Relaxed structures: IrPdGe

In IrPdGe, one Pd atom in 8 was replaced by Co, Ni or Zn. All runs used one cell of 24 atoms, in which the atoms and the lattice relaxed.

IrPdGe (P4/nmm), relaxed in LAK (VASP):
{"group": "P4/nmm", "origin": 2, "cell": {"a": 3.979, "c": 6.303}, "sites": [["Ge", "2c", 0.25, 0.25, 0.2332], ["Ir", "2a", 0.25, 0.75, 0], ["Pd", "2c", 0.25, 0.25, 0.6172]]}

Co substituting for Pd in IrPdGe (P4/nmm), 1 in 8, spin-polarized, relaxed in PBEsol (Quantum ESPRESSO):
{"group": "I4mm", "cell": {"a": 7.728, "c": 12.298}, "sites": [["Co", "2a", 0, 0, 0.3424], ["Ge", "2a", 0, 0, 0.1429], ["Ge", "2a", 0, 0, 0.6166], ["Ge", "4b", 0, 0.5, 0.1252], ["Ge", "8c", 0.2401, 0.2401, 0.8731], ["Ir", "8d", 0, 0.2479, 0.0089], ["Ir", "8d", 0, 0.2506, 0.4893], ["Pd", "2a", 0, 0, 0.8142], ["Pd", "4b", 0, 0.5, 0.3172], ["Pd", "8c", 0.2296, 0.2296, 0.6784]]}

Ni substituting for Pd in IrPdGe (P4/nmm), 1 in 8, relaxed in PBEsol (Quantum ESPRESSO):
{"group": "I4mm", "cell": {"a": 7.733, "c": 12.271}, "sites": [["Ge", "2a", 0, 0, 0.1447], ["Ge", "2a", 0, 0, 0.6162], ["Ge", "4b", 0, 0.5, 0.124], ["Ge", "8c", 0.2412, 0.2412, 0.8735], ["Ir", "8d", 0, 0.2462, 0.0091], ["Ir", "8d", 0, 0.251, 0.4898], ["Ni", "2a", 0, 0, 0.3387], ["Pd", "2a", 0, 0, 0.8142], ["Pd", "4b", 0, 0.5, 0.3167], ["Pd", "8c", 0.2295, 0.2295, 0.6788]]}

Zn substituting for Pd in IrPdGe (P4/nmm), 1 in 8, relaxed in PBEsol (Quantum ESPRESSO):
{"group": "I4mm", "cell": {"a": 7.791, "c": 12.224}, "sites": [["Ge", "2a", 0, 0, 0.1413], ["Ge", "2a", 0, 0, 0.6131], ["Ge", "4b", 0, 0.5, 0.1251], ["Ge", "8c", 0.2356, 0.2356, 0.8746], ["Ir", "8d", 0, 0.2482, 0.0114], ["Ir", "8d", 0, 0.2525, 0.4874], ["Pd", "2a", 0, 0, 0.8165], ["Pd", "4b", 0, 0.5, 0.318], ["Pd", "8c", 0.2221, 0.2221, 0.6776], ["Zn", "2a", 0, 0, 0.3391]]}

Zn substituting for Pd in IrPdGe (P4/nmm), 1 in 8, relaxed in LAK (VASP):
{"group": "I4mm", "cell": {"a": 8.082, "c": 12.261}, "sites": [["Ge", "2a", 0, 0, 0.1332], ["Ge", "2a", 0, 0, 0.6065], ["Ge", "4b", 0, 0.5, 0.1151], ["Ge", "8c", 0.2373, 0.2373, 0.8826], ["Ir", "8d", 0, 0.2479, 0.0101], ["Ir", "8d", 0, 0.2508, 0.4874], ["Pd", "2a", 0, 0, 0.8155], ["Pd", "4b", 0, 0.5, 0.3103], ["Pd", "8c", 0.2185, 0.2185, 0.684], ["Zn", "2a", 0, 0, 0.3369]]}
